Computed properties of Zr4MgGeC2 (P-6m2)

Zr4MgGeC2 was built from Zr4ZnGeC2 (P-6m2; itself made from Ti2AlC by substitution) by replacing Zn by Mg.

How was it computed?
The geometry is from PBE (GPAW, 550 eV cutoff) under symmetry constraints. Single-point runs followed with r2SCAN+rVV10 (VASP). Values from the machine-learned potential PET-MAD-S 1.6 and PBEsol (VASP) follow a separate relaxation.

Computing times, on virtual CPUs of a shared server
Method | k-points | One run
PBE (GPAW) | 12×12×3 | 2.6 min on 2 CPUs
PBEsol (VASP) | 12×12×3 | not given
r2SCAN+rVV10 (VASP) | 12×12×3 | not given
PET-MAD-S 1.6 | n/a | under 1 s on 1 CPU
One run is the wall time to compute the 8-atom cell from scratch, at fixed geometry with those k-points, plus any analysis of its bands, orbitals and charges, which differs between methods.

The density of states is a broadened average over interpolated bands, and can be 20% or more from the value at the Fermi level itself. The formation energy's elemental references include diamond-cubic C.

Where are the atoms?
data_Zr4MgGeC2
_symmetry_space_group_name_H-M 'P-6m2'
_symmetry_Int_Tables_number 187
_cell_length_a 3.33
_cell_length_b 3.33
_cell_length_c 14.834
_cell_angle_alpha 90
_cell_angle_beta 90
_cell_angle_gamma 120
loop_
_atom_site_label
_atom_site_fract_x
_atom_site_fract_y
_atom_site_fract_z
C1 0.3333 0.6667 0.2665
Mg1 0 0 0
Ge1 0.6667 0.3333 0.5
Zr1 0.6667 0.3333 0.1831
Zr2 0 0 0.3523

What does the calculation predict?
Formation energy (eV/atom): PBE gives −0.698, PET-MAD-S 1.6 gives −0.754, PBEsol gives −0.703
Volume per atom (Å³): PBE gives 17.81, PET-MAD-S 1.6 gives 17.84, PBEsol gives 17.41
Bulk modulus (GPa): PET-MAD-S 1.6 gives 96
Density of states at E_F (states/eV per atom): PBE gives 0.58, r2SCAN+rVV10 gives 0.51, PBEsol gives 0.58

It has no band gap in PBE, and the states at the Fermi level are mainly Zr d.

What is known of its stability?
At 0 K, PET-MAD-S 1.6 finds it unstable, with imaginary vibration in a supercell of 32 atoms (down to 60i cm⁻¹).